Crystal record: SrAu2AgAl2 (P-3m1)

The starting structure is a calculated one from the Alexandria database (agm004744555).

Method
Structure relaxed by r2SCAN in our DFT code. Relaxed separately: PBEsol (our DFT code).

Computing times, on virtual CPUs of a shared Intel Xeon server
Method | k-points | One run
r2SCAN (our DFT code) | 10×10×5 | 78 s on 1 CPU
PBEsol (our DFT code) | 10×10×5 | 37 s on 1 CPU
r2SCAN+SOC (VASP) | 10×10×5 | not given
OFR2 (VASP) | 10×10×5 | not given
HSE06 (our DFT code) | 8×8×4 | 1.8 min on 4 CPUs
HISS (our DFT code) | 8×8×4 | 1.7 min on 4 CPUs
One run is the wall time to compute the 6-atom cell from scratch, at fixed geometry with those k-points, plus any analysis of its bands, orbitals and charges, which differs between methods.

The plasma energy is the unscreened one, from the bands' slopes on the Fermi surface, which was sampled on a fine grid of its own, and not on the k-mesh. It is not the plasmon's energy, which is shifted by transitions between bands. Among metals that have been measured, Drude fits to optical data mostly come within 10% of such values for simple and noble metals. They are up to about 40% lower for transition metals and their compounds, and lower still for strongly correlated ones. The mean over directions is a root mean square, and can be far from the value in any one direction: here the values in the basal plane and along c differ by a factor of up to 4.1. Spin-orbit coupling can matter with Au: in tests on metals with 5d elements, it lowered the plasma energy by 5% typically and 17% at most. The resistivity is only the part that phonons cause in a perfect, ordered crystal, by the Boltzmann equation with harmonic phonons and no thermal expansion. In tests, half of 74 compounds measured 1.1 to 2 times r2SCAN's value, or 1.2 to 2.1 times PBEsol's, in part from their defects. A quarter measured more, carbides often several times as much, and a few about a third less than was computed. Spin-orbit coupling is left out, and can matter with Au: in tests with Ta, W, Re, Ir and Pt, leaving it out put the resistivity 4 to 36% low. The mean over directions is the inverse of the mean conductivity, and is near a polycrystal's value.

Structure
The crystal is trigonal (P-3m1). Its primitive cell in extended XYZ format, in Å:
6
Lattice="4.4216 0 0 -2.2108 3.8292 0 0 0 7.5028" pbc="T T T"
Al 0 2.553 4.962
Al 2.211 1.276 2.541
Sr 0 0 0
Ag 0 0 3.751
Au 0 2.553 2.217
Au 2.211 1.276 5.286

Stability
At 0 K, r2SCAN finds no imaginary vibration in a supercell of 192 atoms.

Properties
Property | r2SCAN | PBEsol
Formation energy (eV/atom) | −0.559 | −0.537
Volume per atom (Å³) | 21.17 | 20.66
Resistivity from phonons at 300 K (mean over directions), in μΩ cm | 10.1 | 12.2
Drude plasma energy (mean over directions), in eV | 5.31 | 5.17

It has no band gap in r2SCAN. It has none in HSE06 or HISS either.